Relaxed structures: Sr2Fe2OSe2F2

Films of Sr2Fe2OSe2F2 with (100) faces were cut to different thicknesses. Each has the bulk's composition, and bare surfaces. The in-plane lattice was held at the bulk's, and all atoms relaxed.

Sr2Fe2OSe2F2 (I4/mmm), spin-polarized, relaxed in PBEsol:
{"group": "I4/mmm", "cell": {"a": 4.012, "c": 18.559}, "sites": [["F", "4d", 0, 0.5, 0.25], ["Fe", "4c", 0, 0.5, 0], ["O", "2a", 0, 0, 0], ["Se", "4e", 0, 0, 0.4051], ["Sr", "4e", 0, 0, 0.1737]]}

The (100) surface of Sr2Fe2OSe2F2 (I4/mmm), 4.0 Å film, spin-polarized, relaxed in PBEsol:
18
Lattice="4.0125 0 0 0 18.5595 0 0 0 15.0061" pbc="T T F"
Se 2.006 1.717 5.236
Se 2.006 16.843 5.236
Fe 0 0 5.432
F 0 5.409 6.834
F 0 13.151 6.834
Fe 2.006 0 7.009
Sr 0 2.982 7.198
Sr 0 15.577 7.198
O 0 0 7.442
O 2.006 9.28 7.564
Sr 2.006 6.298 7.808
Sr 2.006 12.262 7.808
Fe 0 9.28 7.997
F 2.006 3.871 8.172
F 2.006 14.689 8.172
Fe 2.006 9.28 9.575
Se 0 7.563 9.77
Se 0 10.996 9.77

The (100) surface of Sr2Fe2OSe2F2 (I4/mmm), 4.0 Å film, spin-polarized, relaxed in r2SCAN:
18
Lattice="4.0727 0 0 0 18.7195 0 0 0 15.0061" pbc="T T F"
Se 2.036 1.774 5.193
Se 2.036 16.945 5.193
Fe 0 0 5.368
Fe 2.036 0 6.926
F 0 5.465 6.855
F 0 13.254 6.855
Sr 0 3.022 7.168
Sr 0 15.697 7.168
O 0 0 7.388
O 2.036 9.36 7.618
Sr 2.036 6.337 7.838
Sr 2.036 12.382 7.838
Fe 0 9.36 8.08
F 2.036 3.895 8.151
F 2.036 14.825 8.151
Fe 2.036 9.36 9.638
Se 0 7.586 9.813
Se 0 11.134 9.813

The (100) surface of Sr2Fe2OSe2F2 (I4/mmm), 6.0 Å film, spin-polarized, relaxed in PBEsol:
27
Lattice="4.0125 0 0 0 18.5595 0 0 0 17.0123" pbc="T T F"
F 0 5.533 5.672
F 0 13.026 5.672
Sr 2.006 6.291 6.46
O 2.006 9.28 6.494
Sr 2.006 12.268 6.46
Fe 0 0 6.591
Se 2.006 1.603 6.561
Se 2.006 16.957 6.561
Fe 0 9.28 6.906
O 0 0 8.506
Fe 2.006 0 8.506
Sr 0 2.988 8.506
F 2.006 4.659 8.506
Se 0 7.403 8.506
Fe 2.006 9.28 8.506
Se 0 11.156 8.506
F 2.006 13.9 8.506
Sr 0 15.571 8.506
Fe 0 9.28 10.106
Fe 0 0 10.422
Se 2.006 1.603 10.452
O 2.006 9.28 10.518
Se 2.006 16.957 10.452
Sr 2.006 6.291 10.552
Sr 2.006 12.268 10.552
F 0 5.533 11.34
F 0 13.026 11.34

The (100) surface of Sr2Fe2OSe2F2 (I4/mmm), 6.0 Å film, spin-polarized, relaxed in r2SCAN:
27
Lattice="4.0727 0 0 0 18.7195 0 0 0 17.0123" pbc="T T F"
F 0 5.784 5.558
F 0 12.935 5.558
O 2.036 9.36 6.448
Se 2.036 1.751 6.478
Sr 2.036 6.247 6.478
Sr 2.036 12.472 6.478
Se 2.036 16.968 6.478
Fe 0 0 6.57
Fe 0 9.36 6.665
O 0 0 8.506
Fe 2.036 0 8.506
Sr 0 2.967 8.506
F 2.036 4.744 8.506
Se 0 7.568 8.506
Fe 2.036 9.36 8.506
Se 0 11.151 8.506
F 2.036 13.975 8.506
Sr 0 15.752 8.506
Fe 0 9.36 10.348
Fe 0 0 10.443
Se 2.036 1.751 10.534
Sr 2.036 6.247 10.534
Sr 2.036 12.472 10.534
Se 2.036 16.968 10.534
O 2.036 9.36 10.564
F 0 5.784 11.455
F 0 12.935 11.455

The (100) surface of Sr2Fe2OSe2F2 (I4/mmm), 8.0 Å film, spin-polarized, relaxed in PBEsol:
36
Lattice="4.0125 0 0 0 18.5595 0 0 0 19.0184" pbc="T T F"
Se 2.006 1.634 6.244
Se 2.006 16.926 6.244
Fe 0 0 6.403
F 0 5.307 6.389
F 0 13.252 6.389
O 2.006 9.28 6.721
Sr 2.006 6.506 6.823
Sr 2.006 12.053 6.823
Fe 0 9.28 7.136
Sr 0 3.378 8.106
Sr 0 15.181 8.106
Fe 2.006 0 8.159
O 0 0 8.319
F 2.006 4.742 8.451
F 2.006 13.817 8.451
Fe 2.006 9.28 8.754
Se 0 7.516 8.926
Se 0 11.044 8.926
Se 2.006 1.764 10.092
Se 2.006 16.795 10.092
Fe 0 0 10.265
F 0 4.538 10.568
F 0 14.022 10.568
O 2.006 9.28 10.7
Sr 2.006 5.901 10.913
Fe 0 9.28 10.86
Sr 2.006 12.658 10.913
Fe 2.006 0 11.883
Sr 0 2.774 12.195
Sr 0 15.786 12.195
O 0 0 12.297
F 2.006 3.972 12.629
Fe 2.006 9.28 12.615
F 2.006 14.587 12.629
Se 0 7.646 12.774
Se 0 10.914 12.774

The (100) surface of Sr2Fe2OSe2F2 (I4/mmm), 8.0 Å film, spin-polarized, relaxed in r2SCAN:
36
Lattice="4.0727 0 0 0 18.7195 0 0 0 19.0184" pbc="T T F"
Se 2.036 1.784 6.24
Se 2.036 16.935 6.24
F 0 5.269 6.341
F 0 13.45 6.341
Fe 0 0 6.411
O 2.036 9.36 6.658
Sr 2.036 6.424 6.76
Sr 2.036 12.296 6.76
Fe 0 9.36 7.011
Fe 2.036 0 8.006
Sr 0 3.391 8.136
Sr 0 15.329 8.136
O 0 0 8.363
F 2.036 4.766 8.469
F 2.036 13.953 8.469
Fe 2.036 9.36 8.703
Se 0 7.548 8.8
Se 0 11.172 8.8
Se 2.036 1.812 10.218
Se 2.036 16.908 10.218
Fe 0 0 10.316
F 0 4.594 10.55
F 0 14.126 10.55
O 2.036 9.36 10.655
Sr 2.036 5.969 10.882
Sr 2.036 12.751 10.882
Fe 0 9.36 11.012
Fe 2.036 0 12.007
Sr 0 2.936 12.259
Sr 0 15.783 12.259
O 0 0 12.361
Fe 2.036 9.36 12.607
F 2.036 4.091 12.677
F 2.036 14.629 12.677
Se 0 7.575 12.778
Se 0 11.144 12.778
